Relaxed structures: Cs2KRhCl6

One point defect at a time was put into Cs2KRhCl6: Cl vacancy; Cs-on-K antisite; Cs vacancy. The perfect cell has 40 atoms. Its lattice was held, and the atoms relaxed.

Cs2KRhCl6 (Fm-3m), relaxed in r2SCAN+D3(BJ):
{"group": "Fm-3m", "cell": {"a": 10.562}, "sites": [["Cl", "24e", 0, 0, 0.2777], ["Cs", "8c", 0.25, 0.25, 0.25], ["K", "4a", 0, 0, 0], ["Rh", "4b", 0, 0, 0.5]]}

A neutral Cl vacancy in Cs2KRhCl6 (Fm-3m), 40-atom cell, spin-polarized, relaxed in r2SCAN:
{"group": "P4mm", "cell": {"a": 10.647, "c": 10.647}, "sites": [["Cl", "1a", 0, 0, 0.2784], ["Cl", "1a", 0, 0, 0.7206], ["Cl", "1b", 0.5, 0.5, 0.7358], ["Cl", "2c", 0, 0.5, 0.2249], ["Cl", "2c", 0, 0.5, 0.7829], ["Cl", "4e", 0, 0.221, 0.5011], ["Cl", "4e", 0, 0.2789, 0.0033], ["Cl", "4f", 0.2215, 0.5, 0.0058], ["Cl", "4f", 0.2785, 0.5, 0.4789], ["Cs", "4d", 0.2411, 0.2411, 0.2524], ["Cs", "4d", 0.2573, 0.2573, 0.7463], ["K", "1a", 0, 0, 0.9964], ["K", "1b", 0.5, 0.5, 0.0116], ["K", "2c", 0, 0.5, 0.504], ["Rh", "1a", 0, 0, 0.5008], ["Rh", "1b", 0.5, 0.5, 0.4934], ["Rh", "2c", 0, 0.5, 0.0046]]}

A neutral Cl vacancy in Cs2KRhCl6 (Fm-3m), 40-atom cell, spin-polarized, relaxed in PBEsol:
{"group": "P4mm", "cell": {"a": 10.523, "c": 10.523}, "sites": [["Cl", "1a", 0, 0, 0.2781], ["Cl", "1a", 0, 0, 0.7202], ["Cl", "1b", 0.5, 0.5, 0.7325], ["Cl", "2c", 0, 0.5, 0.2252], ["Cl", "2c", 0, 0.5, 0.7832], ["Cl", "4e", 0, 0.221, 0.5007], ["Cl", "4e", 0, 0.2789, 0.0038], ["Cl", "4f", 0.2214, 0.5, 0.0056], ["Cl", "4f", 0.2791, 0.5, 0.4794], ["Cs", "4d", 0.2411, 0.2411, 0.2532], ["Cs", "4d", 0.2573, 0.2573, 0.746], ["K", "1a", 0, 0, 0.9959], ["K", "1b", 0.5, 0.5, 0.0099], ["K", "2c", 0, 0.5, 0.5043], ["Rh", "1a", 0, 0, 0.5003], ["Rh", "1b", 0.5, 0.5, 0.4943], ["Rh", "2c", 0, 0.5, 0.0048]]}

A neutral Cl vacancy in Cs2KRhCl6 (Fm-3m), 40-atom cell, spin-polarized, relaxed in r2SCAN+D3(BJ):
{"group": "P4mm", "cell": {"a": 10.562, "c": 10.562}, "sites": [["Cl", "1a", 0, 0, 0.2773], ["Cl", "1a", 0, 0, 0.7219], ["Cl", "1b", 0.5, 0.5, 0.7372], ["Cl", "2c", 0, 0.5, 0.226], ["Cl", "2c", 0, 0.5, 0.7816], ["Cl", "4e", 0, 0.2222, 0.5012], ["Cl", "4e", 0, 0.2777, 0.0029], ["Cl", "4f", 0.2226, 0.5, 0.0056], ["Cl", "4f", 0.2774, 0.5, 0.4785], ["Cs", "4d", 0.2415, 0.2415, 0.252], ["Cs", "4d", 0.2571, 0.2571, 0.7463], ["K", "1a", 0, 0, 0.9967], ["K", "1b", 0.5, 0.5, 0.0158], ["K", "2c", 0, 0.5, 0.5042], ["Rh", "1a", 0, 0, 0.5009], ["Rh", "1b", 0.5, 0.5, 0.493], ["Rh", "2c", 0, 0.5, 0.0044]]}

A neutral Cs-on-K antisite in Cs2KRhCl6 (Fm-3m), 40-atom cell, relaxed in r2SCAN:
{"group": "Pm-3m", "cell": {"a": 10.647}, "sites": [["Cl", "6e", 0, 0, 0.2836], ["Cl", "6f", 0.2789, 0.5, 0.5], ["Cl", "12h", 0, 0.2214, 0.5], ["Cs", "1a", 0, 0, 0], ["Cs", "8g", 0.2507, 0.2507, 0.2507], ["K", "3c", 0, 0.5, 0.5], ["Rh", "1b", 0.5, 0.5, 0.5], ["Rh", "3d", 0, 0, 0.5]]}

A neutral Cs-on-K antisite in Cs2KRhCl6 (Fm-3m), 40-atom cell, relaxed in PBEsol:
{"group": "Pm-3m", "cell": {"a": 10.523}, "sites": [["Cl", "6e", 0, 0, 0.2829], ["Cl", "6f", 0.2789, 0.5, 0.5], ["Cl", "12h", 0, 0.2213, 0.5], ["Cs", "1a", 0, 0, 0], ["Cs", "8g", 0.2506, 0.2506, 0.2506], ["K", "3c", 0, 0.5, 0.5], ["Rh", "1b", 0.5, 0.5, 0.5], ["Rh", "3d", 0, 0, 0.5]]}

A neutral Cs-on-K antisite in Cs2KRhCl6 (Fm-3m), 40-atom cell, relaxed in r2SCAN+D3(BJ):
{"group": "Pm-3m", "cell": {"a": 10.562}, "sites": [["Cl", "6e", 0, 0, 0.2827], ["Cl", "6f", 0.2777, 0.5, 0.5], ["Cl", "12h", 0, 0.2226, 0.5], ["Cs", "1a", 0, 0, 0], ["Cs", "8g", 0.2506, 0.2506, 0.2506], ["K", "3c", 0, 0.5, 0.5], ["Rh", "1b", 0.5, 0.5, 0.5], ["Rh", "3d", 0, 0, 0.5]]}

A neutral Cs vacancy in Cs2KRhCl6 (Fm-3m), 40-atom cell, spin-polarized, relaxed in r2SCAN:
{"group": "P-43m", "cell": {"a": 10.647}, "sites": [["Cl", "12i", 0.0385, 0.2601, 0.2601], ["Cl", "12i", 0.257, 0.257, 0.4792], ["Cs", "1b", 0.5, 0.5, 0.5], ["Cs", "3c", 0, 0.5, 0.5], ["Cs", "3d", 0, 0, 0.5], ["K", "4e", 0.2374, 0.2374, 0.7626], ["Rh", "4e", 0.2584, 0.2584, 0.2584]]}

A neutral Cs vacancy in Cs2KRhCl6 (Fm-3m), 40-atom cell, spin-polarized, relaxed in PBEsol:
{"group": "P-43m", "cell": {"a": 10.523}, "sites": [["Cl", "12i", 0.0394, 0.2615, 0.2615], ["Cl", "12i", 0.258, 0.258, 0.4804], ["Cs", "1b", 0.5, 0.5, 0.5], ["Cs", "3c", 0, 0.5, 0.5], ["Cs", "3d", 0, 0, 0.5], ["K", "4e", 0.2359, 0.2359, 0.7641], ["Rh", "4e", 0.2595, 0.2595, 0.2595]]}

A neutral Cs vacancy in Cs2KRhCl6 (Fm-3m), 40-atom cell, spin-polarized, relaxed in r2SCAN+D3(BJ):
{"group": "P-43m", "cell": {"a": 10.562}, "sites": [["Cl", "12i", 0.0374, 0.26, 0.26], ["Cl", "12i", 0.257, 0.257, 0.4806], ["Cs", "1b", 0.5, 0.5, 0.5], ["Cs", "3c", 0, 0.5, 0.5], ["Cs", "3d", 0, 0, 0.5], ["K", "4e", 0.2372, 0.2372, 0.7628], ["Rh", "4e", 0.2584, 0.2584, 0.2584]]}
